Relaxed structures: CdSe

Shear strain was applied to CdSe between [110] and [001]. The strain is the decrease of the right angle between them, in hundredths of a radian. Only the atoms relaxed in the strained cells.

CdSe (P42/mnm), relaxed in optB88-vdW (VASP):
{"group": "P4_2/mnm", "cell": {"a": 7.496, "c": 4.415}, "sites": [["Cd", "4f", 0.1779, 0.1779, 0], ["Se", "4g", 0.184, 0.816, 0]]}

CdSe (P42/mnm), relaxed in SCAN (VASP):
{"group": "P4_2/mnm", "cell": {"a": 7.41, "c": 4.38}, "sites": [["Cd", "4f", 0.1761, 0.1761, 0], ["Se", "4g", 0.1859, 0.8141, 0]]}

CdSe (P42/mnm), relaxed in HSE12 (our DFT code):
{"group": "P4_2/mnm", "cell": {"a": 7.46, "c": 4.36}, "sites": [["Cd", "4f", 0.1772, 0.1772, 0], ["Se", "4g", 0.1835, 0.8165, 0]]}

CdSe (P42/mnm), relaxed in WC (SIESTA):
{"group": "P4_2/mnm", "cell": {"a": 7.424, "c": 4.351}, "sites": [["Cd", "4f", 0.1789, 0.1789, 0], ["Se", "4g", 0.1818, 0.8182, 0]]}

CdSe (P42/mnm), +1.2% shear strain between [110] and [001], relaxed in HSE06 (our DFT code):
{"group": "C2/m", "cell": {"a": 10.573, "b": 10.573, "c": 4.366, "beta": 90.69}, "sites": [["Cd", "4h", 0, 0.3228, 0.5], ["Cd", "4i", 0.1772, 0, 0.0009], ["Se", "4g", 0, 0.1832, 0], ["Se", "4i", 0.1832, 0.5, 0.4957]]}

CdSe (P42/mnm), +1.2% shear strain between [110] and [001], relaxed in PBEsol (our DFT code):
{"group": "C2/m", "cell": {"a": 10.472, "b": 10.471, "c": 4.322, "beta": 90.69}, "sites": [["Cd", "4h", 0, 0.3224, 0.5], ["Cd", "4i", 0.1776, 0, 0.0013], ["Se", "4g", 0, 0.1827, 0], ["Se", "4i", 0.1827, 0.5, 0.4951]]}

CdSe (P42/mnm), +1.2% shear strain between [110] and [001], relaxed in r2SCAN (our DFT code):
{"group": "C2/m", "cell": {"a": 10.534, "b": 10.534, "c": 4.373, "beta": 90.69}, "sites": [["Cd", "4h", 0, 0.3233, 0.5], ["Cd", "4i", 0.1767, 0, 0.0012], ["Se", "4g", 0, 0.1846, 0], ["Se", "4i", 0.1846, 0.5, 0.4953]]}

CdSe (P42/mnm), +1.2% shear strain between [110] and [001], relaxed in SCAN (VASP):
{"group": "C2/m", "cell": {"a": 10.479, "b": 10.479, "c": 4.38, "beta": 90.69}, "sites": [["Cd", "4h", 0, 0.324, 0.5], ["Cd", "4i", 0.1755, 0, 0.0105], ["Se", "4g", 0, 0.1863, 0], ["Se", "4i", 0.1862, 0.5, 0.4874]]}

CdSe (P42/mnm), +1.2% shear strain between [110] and [001], relaxed in HSE12 (our DFT code):
{"group": "C2/m", "cell": {"a": 10.55, "b": 10.55, "c": 4.36, "beta": 90.69}, "sites": [["Cd", "4h", 0, 0.3228, 0.5], ["Cd", "4i", 0.1772, 0, 0.0008], ["Se", "4g", 0, 0.1835, 0], ["Se", "4i", 0.1835, 0.5, 0.4958]]}

CdSe (P42/mnm), +1.2% shear strain between [110] and [001], relaxed in WC (SIESTA):
{"group": "C2/m", "cell": {"a": 10.501, "b": 10.501, "c": 4.351, "beta": 90.69}, "sites": [["Cd", "4h", 0, 0.3211, 0.5], ["Cd", "4i", 0.1789, 0, 0.0028], ["Se", "4g", 0, 0.1817, 0], ["Se", "4i", 0.1817, 0.5, 0.4938]]}

CdSe (P42/mnm), +2.4% shear strain between [110] and [001], relaxed in HSE06 (our DFT code):
{"group": "C2/m", "cell": {"a": 10.574, "b": 10.573, "c": 4.366, "beta": 91.38}, "sites": [["Cd", "4h", 0, 0.3228, 0.5], ["Cd", "4i", 0.1773, 0, 0.0018], ["Se", "4g", 0, 0.1832, 0], ["Se", "4i", 0.1831, 0.5, 0.4913]]}

CdSe (P42/mnm), +2.4% shear strain between [110] and [001], relaxed in PBEsol (our DFT code):
{"group": "C2/m", "cell": {"a": 10.472, "b": 10.471, "c": 4.322, "beta": 91.38}, "sites": [["Cd", "4h", 0, 0.3224, 0.5], ["Cd", "4i", 0.1776, 0, 0.0028], ["Se", "4g", 0, 0.1827, 0], ["Se", "4i", 0.1826, 0.5, 0.4902]]}

CdSe (P42/mnm), +2.4% shear strain between [110] and [001], relaxed in r2SCAN (our DFT code):
{"group": "C2/m", "cell": {"a": 10.535, "b": 10.534, "c": 4.373, "beta": 91.38}, "sites": [["Cd", "4h", 0, 0.3233, 0.5], ["Cd", "4i", 0.1767, 0, 0.0022], ["Se", "4g", 0, 0.1846, 0], ["Se", "4i", 0.1845, 0.5, 0.4907]]}

CdSe (P42/mnm), +2.4% shear strain between [110] and [001], relaxed in SCAN (VASP):
{"group": "C2/m", "cell": {"a": 10.48, "b": 10.479, "c": 4.381, "beta": 91.38}, "sites": [["Cd", "4h", 0, 0.3241, 0.5], ["Cd", "4i", 0.1756, 0, 0.9922], ["Se", "4g", 0, 0.1862, 0], ["Se", "4i", 0.1862, 0.5, 0.4992]]}

CdSe (P42/mnm), +2.4% shear strain between [110] and [001], relaxed in HSE12 (our DFT code):
{"group": "C2/m", "cell": {"a": 10.551, "b": 10.55, "c": 4.36, "beta": 91.38}, "sites": [["Cd", "4h", 0, 0.3228, 0.5], ["Cd", "4i", 0.1772, 0, 0.0015], ["Se", "4g", 0, 0.1835, 0], ["Se", "4i", 0.1834, 0.5, 0.4916]]}

CdSe (P42/mnm), +2.4% shear strain between [110] and [001], relaxed in WC (SIESTA):
{"group": "C2/m", "cell": {"a": 10.501, "b": 10.501, "c": 4.351, "beta": 91.38}, "sites": [["Cd", "4h", 0, 0.3211, 0.5], ["Cd", "4i", 0.179, 0, 0.0065], ["Se", "4g", 0, 0.1817, 0], ["Se", "4i", 0.1815, 0.5, 0.4867]]}

CdSe (P42/mnm), +3.6% shear strain between [110] and [001], relaxed in HSE06 (our DFT code):
{"group": "C2/m", "cell": {"a": 10.574, "b": 10.573, "c": 4.366, "beta": 92.06}, "sites": [["Cd", "4h", 0, 0.3228, 0.5], ["Cd", "4i", 0.1773, 0, 0.0027], ["Se", "4g", 0, 0.1832, 0], ["Se", "4i", 0.183, 0.5, 0.487]]}

CdSe (P42/mnm), +3.6% shear strain between [110] and [001], relaxed in PBEsol (our DFT code):
{"group": "C2/m", "cell": {"a": 10.473, "b": 10.471, "c": 4.323, "beta": 92.06}, "sites": [["Cd", "4h", 0, 0.3224, 0.5], ["Cd", "4i", 0.1777, 0, 0.0042], ["Se", "4g", 0, 0.1827, 0], ["Se", "4i", 0.1824, 0.5, 0.4852]]}

CdSe (P42/mnm), +3.6% shear strain between [110] and [001], relaxed in r2SCAN (our DFT code):
{"group": "C2/m", "cell": {"a": 10.536, "b": 10.534, "c": 4.373, "beta": 92.06}, "sites": [["Cd", "4h", 0, 0.3233, 0.5], ["Cd", "4i", 0.1768, 0, 0.0033], ["Se", "4g", 0, 0.1845, 0], ["Se", "4i", 0.1843, 0.5, 0.4861]]}

CdSe (P42/mnm), +3.6% shear strain between [110] and [001], relaxed in optB88-vdW (VASP):
{"group": "C2/m", "cell": {"a": 10.603, "b": 10.602, "c": 4.415, "beta": 92.06}, "sites": [["Cd", "4h", 0, 0.322, 0.5], ["Cd", "4i", 0.1781, 0, 0.0057], ["Se", "4g", 0, 0.1838, 0], ["Se", "4i", 0.1835, 0.5, 0.484]]}

CdSe (P42/mnm), +3.6% shear strain between [110] and [001], relaxed in HSE12 (our DFT code):
{"group": "C2/m", "cell": {"a": 10.552, "b": 10.55, "c": 4.36, "beta": 92.06}, "sites": [["Cd", "4h", 0, 0.3228, 0.5], ["Cd", "4i", 0.1772, 0, 0.0023], ["Se", "4g", 0, 0.1834, 0], ["Se", "4i", 0.1832, 0.5, 0.4874]]}

CdSe (P42/mnm), +3.6% shear strain between [110] and [001], relaxed in WC (SIESTA):
{"group": "C2/m", "cell": {"a": 10.502, "b": 10.501, "c": 4.351, "beta": 92.06}, "sites": [["Cd", "4h", 0, 0.3211, 0.5], ["Cd", "4i", 0.179, 0, 0.0088], ["Se", "4g", 0, 0.1817, 0], ["Se", "4i", 0.1814, 0.5, 0.4809]]}
